CrCo3 (R-3m)

This crystal was modelled from CrNi3 (R-3m) by replacing Ni by Co.

How was it computed?
Structure relaxed by PBE in the program VASP. Also run on that structure: r2SCAN (VASP). Relaxed separately: the machine-learned potential PET-OMat-S.

Computing times, on virtual CPUs of a shared server
Method | k-points | One run
PBE (VASP) | 15×15×15 | 2.5 min on 4 CPUs
r2SCAN (VASP) | 15×15×15 | 4.7 min on 8 CPUs
PET-OMat-S | n/a | under 1 s on 1 CPU
One run is the wall time to compute the 4-atom cell from scratch, at fixed geometry with those k-points, plus any analysis of its bands, orbitals and charges, which differs between methods.

The density of states is a broadened average over interpolated bands, and can be 20% or more from the value at the Fermi level itself. The Fermi velocity is from interpolated bands, which at times puts it 10 to 20% too low. Bulk CrCo3 was computed with parallel spins. At its relaxed geometry under PBE, one antiparallel start ends about 75 meV per magnetic atom higher, and no other order was tried.

Where are the atoms?
{"space_group": "R-3m (No. 166, hexagonal axes)", "abc_angstrom": [2.489, 2.489, 24.437], "angles": [90, 90, 120], "sites": [["Cr", "3a", 0, 0, 0], ["Co", "6c", 0, 0, 0.2496], ["Co", "3b", 0, 0, 0.5]]}

What does the calculation predict?
Property | PBE | PET-OMat-S | r2SCAN
Formation energy (eV/atom) | 0.112 | 0.103 | n/a
Spin moment per atom (μB) | 0.93 | n/a | 1.27
Volume per atom (Å³) | 10.92 | 10.84 | n/a
Bulk modulus (GPa) | n/a | 162 | n/a
Density of states at E_F (states/eV per atom) | 1.47 | n/a | 0.82
Mean Fermi velocity (10⁵ m/s) | 2.6 | n/a | 3.8

It has no band gap in PBE, and the states at the Fermi level are mainly Co d and Cr d. The force field MEAM disagrees on the bulk modulus, giving 205 GPa.

What is known of its stability?
At 0 K, PET-OMat-S finds no imaginary vibration in a supercell of 64 atoms. In PBE it is unstable against its elements.